Hexagonal Ti6CoSb2 from first principles

The starting structure is a calculated one from the Open Quantum Materials Database.

We optimised the atoms and lattice with plane-wave r2SCAN in our DFT code, keeping the symmetry. For comparison we relaxed it with the hybrid HSE06 (our DFT code) and PBEsol (our DFT code).

Computing times, on virtual CPUs of a shared AMD EPYC server
Method | k-points | One run
r2SCAN (our DFT code) | 5×5×9 | 63 s on 1 CPU
PBEsol (our DFT code) | 5×5×9 | 35 s on 1 CPU
MS2 (VASP) | 5×5×9 | not given
TM (VASP) | 5×5×9 | not given
HISS (our DFT code) | 5×5×9 | 2.5 min on 6 CPUs
HSE06 (our DFT code) | 5×5×9 | 2.1 min on 6 CPUs
PBEsol+DMFT (w2dynamics) | 12×6×6 | not given
One run is the wall time to compute the 9-atom cell from scratch, at fixed geometry with those k-points, plus any analysis of its bands, orbitals and charges, which differs between methods. DMFT's k-points and times are for primitive cells, which can have fewer atoms, and one run covers its bands and all the iterations of its loop.

The properties listed below are for a state with no moment on Co. HSE06 tends to make a metal's bands too wide and its moments too large, so a GGA is often nearer to measurement. The density of states is a broadened average over interpolated bands, and can be 20% or more from the value at the Fermi level itself. The k-mesh alone can make changes of about 3% in the density of states, so its trend here is hardly resolved.

The crystal is hexagonal (P-62m). Its primitive cell in fractional coordinates:
a, b, c = 7.28, 7.28, 3.387 Å; α, β, γ = 90°, 90°, 120°
Ti 0 0.6087 0
Ti 0.6087 0 0
Ti 0.3913 0.3913 0
Ti 0 0.2375 0.5
Ti 0.2375 0 0.5
Ti 0.7625 0.7625 0.5
Co 0 0 0
Sb 0.6667 0.3333 0.5
Sb 0.3333 0.6667 0.5

Property | Method and value
Formation energy (eV/atom) | r2SCAN gives −0.467, HSE06 gives −0.423, PBEsol gives −0.490
Volume per atom (Å³) | r2SCAN gives 17.27, HSE06 gives 16.98, PBEsol gives 16.85
Bulk modulus (GPa) | r2SCAN gives 132, HSE06 gives 142, PBEsol gives 136
Density of states at E_F (states/eV per atom) | r2SCAN gives 0.79, HSE06 gives 0.53, PBEsol gives 0.86
Shear modulus (GPa) | r2SCAN gives 75, HSE06 gives 83, PBEsol gives 75
Debye temperature from elasticity (K) | r2SCAN gives 443, HSE06 gives 463, PBEsol gives 440

It has no band gap in r2SCAN, and the states at the Fermi level are mainly Ti d. It has none in HISS or HSE06 either. The machine-learned potential SevenNet-l3i5 disagrees on the shear modulus, giving 33 GPa. Dynamical mean-field theory (PBEsol+DMFT in w2dynamics; U = 7.3 eV and J = 0.88 eV on Co d; U = 3.7 eV and J = 0.57 eV on Ti d; a static U of 2 eV on Sb p) describes the paramagnet at 600 K. Such results depend on U and J, and some true Mott insulators stay metals. The paramagnet is a Fermi liquid. It has a mass enhancement of 1.3 and no large unscreened d moment.

At 0 K, PBEsol finds no imaginary vibration at the zone centre.